Relaxed structures: ThGeTe

In ThGeTe, one Te atom in 10 was replaced by P or Cl. All runs used one cell of 30 atoms, in which the atoms and the lattice relaxed.

P substituting for Te in ThGeTe (I4/mmm), 1 in 10, relaxed in r2SCAN:
{"group": "I4", "cell": {"a": 9.403, "c": 18.361}, "sites": [["Ge", "4b", 0, 0.5, 0.0978], ["Ge", "8c", 0.102, 0.2034, 0.599], ["Ge", "8c", 0.1027, 0.2038, 0.1009], ["P", "2a", 0, 0, 0.9276], ["Te", "2a", 0, 0, 0.2883], ["Te", "8c", 0.0958, 0.6993, 0.411], ["Te", "8c", 0.0996, 0.7039, 0.789], ["Th", "2a", 0, 0, 0.4776], ["Th", "2a", 0, 0, 0.7226], ["Th", "8c", 0.0959, 0.7132, 0.9741], ["Th", "8c", 0.0987, 0.6988, 0.2231]]}

P substituting for Te in ThGeTe (I4/mmm), 1 in 10, relaxed in PBEsol:
{"group": "I4", "cell": {"a": 9.29, "c": 18.013}, "sites": [["Ge", "4b", 0, 0.5, 0.0975], ["Ge", "8c", 0.101, 0.2012, 0.5994], ["Ge", "8c", 0.1013, 0.2022, 0.1008], ["P", "2a", 0, 0, 0.9244], ["Te", "2a", 0, 0, 0.2889], ["Te", "8c", 0.0955, 0.6988, 0.4106], ["Te", "8c", 0.1002, 0.7024, 0.7895], ["Th", "2a", 0, 0, 0.4759], ["Th", "2a", 0, 0, 0.7265], ["Th", "8c", 0.0968, 0.7129, 0.9731], ["Th", "8c", 0.0991, 0.6988, 0.224]]}

Cl substituting for Te in ThGeTe (I4/mmm), 1 in 10, relaxed in r2SCAN:
{"group": "I4", "cell": {"a": 9.411, "c": 18.456}, "sites": [["Cl", "2a", 0, 0, 0.9263], ["Ge", "4b", 0, 0.5, 0.099], ["Ge", "8c", 0.1021, 0.2004, 0.1], ["Ge", "8c", 0.1037, 0.2075, 0.5981], ["Te", "2a", 0, 0, 0.2891], ["Te", "8c", 0.0983, 0.7079, 0.7895], ["Te", "8c", 0.0986, 0.7001, 0.4111], ["Th", "2a", 0, 0, 0.4799], ["Th", "2a", 0, 0, 0.7125], ["Th", "8c", 0.0972, 0.6993, 0.2223], ["Th", "8c", 0.0977, 0.7025, 0.9776]]}

Cl substituting for Te in ThGeTe (I4/mmm), 1 in 10, relaxed in PBEsol:
{"group": "I4", "cell": {"a": 9.274, "c": 18.162}, "sites": [["Cl", "2a", 0, 0, 0.9257], ["Ge", "4b", 0, 0.5, 0.0986], ["Ge", "8c", 0.1016, 0.2002, 0.1002], ["Ge", "8c", 0.1029, 0.206, 0.5981], ["Te", "2a", 0, 0, 0.2903], ["Te", "8c", 0.0978, 0.6998, 0.4101], ["Te", "8c", 0.0989, 0.707, 0.7904], ["Th", "2a", 0, 0, 0.4779], ["Th", "2a", 0, 0, 0.7156], ["Th", "8c", 0.0973, 0.6991, 0.2237], ["Th", "8c", 0.0979, 0.704, 0.9758]]}
